Relaxed structures: VPd3

In VPd3, one Pd atom in 24 was replaced by Al, Mo or Bi. All runs used one cell of 32 atoms, in which the atoms and the lattice relaxed.

Al substituting for Pd in VPd3 (Pm-3m), 1 in 24, spin-polarized, relaxed in PBEsol:
{"group": "P4/mmm", "cell": {"a": 7.73, "c": 7.584}, "sites": [["Al", "1a", 0, 0, 0], ["Pd", "1b", 0, 0, 0.5], ["Pd", "1c", 0.5, 0.5, 0], ["Pd", "1d", 0.5, 0.5, 0.5], ["Pd", "2e", 0, 0.5, 0.5], ["Pd", "2f", 0, 0.5, 0], ["Pd", "8s", 0, 0.2478, 0.2415], ["Pd", "8t", 0.2494, 0.5, 0.2518], ["V", "4j", 0.2596, 0.2596, 0], ["V", "4k", 0.2487, 0.2487, 0.5]]}

Al substituting for Pd in VPd3 (Pm-3m), 1 in 24, spin-polarized, relaxed in r2SCAN:
{"group": "P4/mmm", "cell": {"a": 7.822, "c": 7.653}, "sites": [["Al", "1a", 0, 0, 0], ["Pd", "1b", 0, 0, 0.5], ["Pd", "1c", 0.5, 0.5, 0], ["Pd", "1d", 0.5, 0.5, 0.5], ["Pd", "2e", 0, 0.5, 0.5], ["Pd", "2f", 0, 0.5, 0], ["Pd", "8s", 0, 0.2474, 0.2397], ["Pd", "8t", 0.2494, 0.5, 0.252], ["V", "4j", 0.2597, 0.2597, 0], ["V", "4k", 0.2483, 0.2483, 0.5]]}

Mo substituting for Pd in VPd3 (Pm-3m), 1 in 24, spin-polarized, relaxed in PBEsol:
{"group": "P4/mmm", "cell": {"a": 7.646, "c": 7.732}, "sites": [["Mo", "1a", 0, 0, 0], ["Pd", "1b", 0, 0, 0.5], ["Pd", "1c", 0.5, 0.5, 0], ["Pd", "1d", 0.5, 0.5, 0.5], ["Pd", "2e", 0, 0.5, 0.5], ["Pd", "2f", 0, 0.5, 0], ["Pd", "8s", 0, 0.2503, 0.2509], ["Pd", "8t", 0.2506, 0.5, 0.2496], ["V", "4j", 0.2427, 0.2427, 0], ["V", "4k", 0.2511, 0.2511, 0.5]]}

Mo substituting for Pd in VPd3 (Pm-3m), 1 in 24, spin-polarized, relaxed in r2SCAN (doubtful):
{"group": "P4/mmm", "cell": {"a": 7.735, "c": 7.81}, "sites": [["Mo", "1a", 0, 0, 0], ["Pd", "1b", 0, 0, 0.5], ["Pd", "1c", 0.5, 0.5, 0], ["Pd", "1d", 0.5, 0.5, 0.5], ["Pd", "2e", 0, 0.5, 0.5], ["Pd", "2f", 0, 0.5, 0], ["Pd", "8s", 0, 0.2513, 0.2488], ["Pd", "8t", 0.2497, 0.5, 0.2494], ["V", "4j", 0.2455, 0.2455, 0], ["V", "4k", 0.2509, 0.2509, 0.5]]}

Bi substituting for Pd in VPd3 (Pm-3m), 1 in 24, spin-polarized, relaxed in PBEsol:
{"group": "P4/mmm", "cell": {"a": 7.771, "c": 7.68}, "sites": [["Bi", "1a", 0, 0, 0], ["Pd", "1b", 0, 0, 0.5], ["Pd", "1c", 0.5, 0.5, 0], ["Pd", "1d", 0.5, 0.5, 0.5], ["Pd", "2e", 0, 0.5, 0.5], ["Pd", "2f", 0, 0.5, 0], ["Pd", "8s", 0, 0.2543, 0.2532], ["Pd", "8t", 0.2509, 0.5, 0.2521], ["V", "4j", 0.2645, 0.2645, 0], ["V", "4k", 0.2501, 0.2501, 0.5]]}

Bi substituting for Pd in VPd3 (Pm-3m), 1 in 24, spin-polarized, relaxed in r2SCAN:
{"group": "P4/mmm", "cell": {"a": 7.864, "c": 7.754}, "sites": [["Bi", "1a", 0, 0, 0], ["Pd", "1b", 0, 0, 0.5], ["Pd", "1c", 0.5, 0.5, 0], ["Pd", "1d", 0.5, 0.5, 0.5], ["Pd", "2e", 0, 0.5, 0.5], ["Pd", "2f", 0, 0.5, 0], ["Pd", "8s", 0, 0.2546, 0.252], ["Pd", "8t", 0.2514, 0.5, 0.252], ["V", "4j", 0.2648, 0.2648, 0], ["V", "4k", 0.2504, 0.2504, 0.5]]}
